Relaxed structures: Mg4SnSiO8

In Mg4SnSiO8, one Mg atom in 8 was replaced by Al, Ga or Cd. All runs used one cell of 28 atoms, in which the atoms and the lattice relaxed.

Al substituting for Mg in Mg4SnSiO8 (F-43m), 1 in 8, relaxed in r2SCAN (VASP):
28
Lattice="4.1795 4.1795 -0.0133 4.1789 -4.1789 0 0.0133 0.0133 -8.3337" pbc="T T T"
Si 4.195 0.016 -8.305
O 0.966 0.966 -7.363
O 3.241 3.241 -7.4
Mg 3.163 -3.135 -7.313
Mg 1.044 -1.016 -7.313
O 3.216 -0.963 -7.347
O 5.171 0.992 -7.24
Sn 2.117 2.117 -6.241
Mg 3.147 -1.032 -5.208
Al 5.184 1.005 -5.188
O 7.28 0.966 -5.156
O 5.145 3.101 -5.156
O 5.14 -0.828 -5.135
O 3.351 0.961 -5.135
Si 4.148 4.148 -4.194
O 0.969 0.969 -3.266
O 5.172 0.993 -3.326
O 3.23 -0.949 -3.221
O 3.183 3.183 -3.21
Mg 5.209 -1.029 -3.135
Mg 3.15 1.03 -3.135
Sn 2.102 -2.077 -2.096
O 3.224 -3.209 -0.972
O 0.97 -0.955 -0.972
O 5.166 -0.943 -0.97
Mg 1.04 1.04 -1.007
O 3.236 0.987 -0.97
Mg 3.156 3.156 -1.036

Al substituting for Mg in Mg4SnSiO8 (F-43m), 1 in 8, relaxed in PBE (VASP):
28
Lattice="4.228 4.228 -0.013 4.2265 -4.2265 0 0.0129 0.0129 -8.4285" pbc="T T T"
Si 4.242 0.016 -8.401
O 3.278 3.278 -7.482
Mg 3.198 -3.171 -7.395
Mg 1.055 -1.029 -7.395
O 3.256 -0.971 -7.431
O 0.976 0.976 -7.447
O 5.229 1.003 -7.323
Sn 2.14 2.14 -6.319
Mg 3.18 -1.046 -5.263
Al 5.237 1.011 -5.25
O 5.2 -0.842 -5.194
O 3.384 0.974 -5.194
O 7.372 0.978 -5.214
O 5.204 3.145 -5.214
Si 4.197 4.197 -4.239
O 5.231 1.005 -3.367
O 3.267 -0.959 -3.255
O 0.978 0.978 -3.305
Mg 5.268 -1.039 -3.171
Mg 3.187 1.042 -3.171
O 3.221 3.221 -3.247
Sn 2.126 -2.1 -2.121
O 3.259 -3.244 -0.982
O 0.983 -0.967 -0.982
O 5.225 -0.95 -0.978
O 3.276 0.998 -0.978
Mg 1.051 1.051 -1.018
Mg 3.194 3.194 -1.046

Ga substituting for Mg in Mg4SnSiO8 (F-43m), 1 in 8, relaxed in r2SCAN (VASP):
28
Lattice="4.1693 4.1693 0.0352 4.2069 -4.2069 0 -0.0352 -0.0352 -8.4007" pbc="T T T"
O 0.909 0.909 -7.457
O 3.177 -1.029 -7.411
O 5.128 0.921 -7.446
O 3.154 3.154 -7.392
Mg 7.288 0.955 -7.335
Mg 5.162 3.082 -7.335
Sn 2.017 2.017 -6.273
O 3.232 -3.222 -5.168
Mg 3.133 -1.074 -5.237
O 0.985 -0.975 -5.168
Ga 5.209 1.002 -5.182
O 5.153 -0.937 -5.144
O 3.27 0.946 -5.144
Si -0.003 -0.003 -4.173
O 3.211 -0.996 -3.226
O 5.154 0.947 -3.222
O 0.977 0.977 -3.199
O 3.183 3.183 -3.186
Mg 5.212 -1.081 -3.123
Mg 3.126 1.005 -3.123
Sn 2.1 -2.106 -2.073
O 5.153 -1.008 -0.99
O 3.199 0.946 -0.99
Mg 1.018 1.018 -1.035
Mg 3.122 3.122 -0.994
O 7.394 0.918 -0.943
O 5.125 3.187 -0.943
Si 4.175 -0.031 -0.008

Ga substituting for Mg in Mg4SnSiO8 (F-43m), 1 in 8, relaxed in PBE (VASP):
28
Lattice="4.2189 4.2189 0.0339 4.2547 -4.2547 0 -0.0338 -0.0338 -8.5033" pbc="T T T"
O 5.186 0.931 -7.552
O 3.217 -1.038 -7.507
O 0.923 0.923 -7.54
O 3.198 3.198 -7.49
Mg 7.374 0.972 -7.427
Mg 5.226 3.119 -7.427
Sn 2.051 2.051 -6.36
Mg 3.167 -1.088 -5.298
O 3.282 -3.26 -5.228
O 0.995 -0.973 -5.228
O 5.212 -0.954 -5.208
O 3.3 0.958 -5.208
Ga 5.269 1.014 -5.241
Si -0.001 -0.001 -4.217
O 3.246 -1.009 -3.265
O 5.21 0.956 -3.258
Mg 5.269 -1.095 -3.161
O 0.989 0.989 -3.237
Mg 3.16 1.014 -3.161
O 3.223 3.223 -3.226
Sn 2.125 -2.13 -2.097
O 5.211 -1.019 -1.003
O 7.483 0.933 -0.955
Mg 1.032 1.032 -1.041
O 3.236 0.957 -1.003
Mg 3.163 3.163 -1.012
O 5.188 3.228 -0.955
Si 4.221 -0.033 -0.014

Cd substituting for Mg in Mg4SnSiO8 (F-43m), 1 in 8, relaxed in r2SCAN (VASP):
28
Lattice="4.2109 4.2109 0.0228 4.226 -4.226 0 -0.0228 -0.0228 -8.4146" pbc="T T T"
O 5.187 0.961 -7.579
O 0.952 0.952 -7.475
Mg 3.181 -3.203 -7.392
Mg 1.023 -1.045 -7.392
O 3.215 -1.011 -7.441
O 3.206 3.206 -7.403
Sn 2.056 2.056 -6.323
Cd 5.309 1.083 -5.271
O 3.358 -3.212 -5.193
Mg 3.171 -1.055 -5.232
O 1.014 -0.868 -5.193
O 5.169 -1.107 -5.142
O 3.119 0.943 -5.142
Si 0.028 0.028 -4.171
O 3.212 -1.014 -3.214
O 0.989 0.989 -3.164
O 3.243 3.243 -3.215
Mg 5.24 -1.081 -3.134
O 5.153 0.927 -3.061
Mg 3.145 1.014 -3.134
Sn 6.316 2.09 -2.025
Mg 1.031 1.031 -1.055
O 5.183 -1.033 -0.988
O 7.463 0.946 -0.951
O 3.193 0.957 -0.988
Mg 3.161 3.161 -1.024
O 5.172 3.237 -0.951
Si 4.201 -0.025 -0.047

Cd substituting for Mg in Mg4SnSiO8 (F-43m), 1 in 8, relaxed in PBE (VASP):
28
Lattice="4.2572 4.2572 0.0243 4.274 -4.274 0 -0.0243 -0.0243 -8.5106" pbc="T T T"
O 5.241 0.967 -7.667
O 0.962 0.962 -7.559
Mg 3.215 -3.24 -7.477
Mg 1.034 -1.059 -7.477
O 3.25 -1.024 -7.528
O 3.24 3.24 -7.488
Sn 2.079 2.079 -6.395
Mg 3.206 -1.068 -5.291
Cd 5.366 1.092 -5.329
O 3.397 -3.25 -5.249
O 5.227 -1.12 -5.202
O 1.024 -0.877 -5.249
O 3.154 0.953 -5.202
Si 0.027 0.027 -4.217
Mg 5.298 -1.093 -3.169
O 3.249 -1.025 -3.249
O 0.998 0.998 -3.201
Mg 3.181 1.024 -3.169
O 3.28 3.28 -3.25
O 5.212 0.938 -3.097
Sn 6.387 2.113 -2.048
Mg 1.042 1.042 -1.067
O 5.239 -1.043 -0.998
O 3.231 0.965 -0.998
O 7.545 0.955 -0.96
Mg 3.196 3.196 -1.034
O 5.229 3.271 -0.96
Si 4.246 -0.028 -0.047
